Relaxed structures: MgBe3O4

In MgBe3O4, every Be atom was replaced by Zn or Cd. Each began in the structure of MgBe3O4, and the atoms and the lattice relaxed within its symmetry.

MgCd3O4 (P3m1), relaxed in PBE:
{"group": "P3m1", "cell": {"a": 3.549, "c": 11.544}, "sites": [["Cd", "1a", 0, 0, 0.2515], ["Cd", "1b", "1/3", "2/3", 0.5133], ["Cd", "1b", "1/3", "2/3", 0.9902], ["Mg", "1a", 0, 0, 0.7504], ["O", "1a", 0, 0, 0.444], ["O", "1a", 0, 0, 0.9211], ["O", "1b", "1/3", "2/3", 0.1826], ["O", "1b", "1/3", "2/3", 0.7068]]}
